Monoclinic MnRh2Pd6 from first principles

This crystal was derived from MnRh2Ni6 (C2/m) by replacing Ni by Pd.

We optimised the atoms and lattice with plane-wave PBEsol, keeping the symmetry. For comparison we relaxed it with the machine-learned potential SevenNet-0 and r2SCAN.

Computing times, on virtual CPUs of a shared AMD EPYC server
Method | k-points | One run
PBEsol | 10×10×6 | 2.1 min on 2 CPUs
r2SCAN | 10×10×6 | 1.8 min on 2 CPUs
SevenNet-0 | n/a | under 1 s on 1 CPU
One run is the wall time to compute the 9-atom cell from scratch, at fixed geometry with those k-points, plus any analysis of its bands, orbitals and charges, which differs between methods.

The formation energy's elemental references include antiferromagnetic fcc Mn. Bulk MnRh2Pd6 was computed with parallel spins. At its relaxed geometry under PBEsol, the lower of two antiparallel starts ends about 25 meV per magnetic atom lower, so the moment, gap and stability given are not the ground state's.

Property | PBEsol | SevenNet-0 | r2SCAN
Formation energy (eV/atom) | −0.018 | −0.021 | n/a
Spin moment per atom (μB) | 0.39 | n/a | 0.85
Volume per atom (Å³) | 14.14 | 14.97 | n/a
Bulk modulus (GPa) | n/a | 155 | n/a

It has no band gap in PBEsol, and the states at the Fermi level are mainly Pd d and Rh d. The hybrid HSE06 in a DFT program has no result, as its electronic state failed the program's own checks. The hybrid HISS in a DFT program has no result, as its electronic state failed the program's own checks.

At 0 K, SevenNet-0 finds no imaginary vibration in a supercell of 72 atoms.

data_MnRh2Pd6
_symmetry_space_group_name_H-M 'C2/m'
_symmetry_Int_Tables_number 12
_cell_length_a 11.542
_cell_length_b 3.828
_cell_length_c 6.073
_cell_angle_alpha 90
_cell_angle_beta 108.39
_cell_angle_gamma 90
loop_
_atom_site_label
_atom_site_fract_x
_atom_site_fract_y
_atom_site_fract_z
Mn1 0 0 0
Pd1 0.1094 0 0.6708
Pd2 0.22 0 0.3324
Pd3 0.6615 0 0.0014
Rh1 0.5534 0 0.3332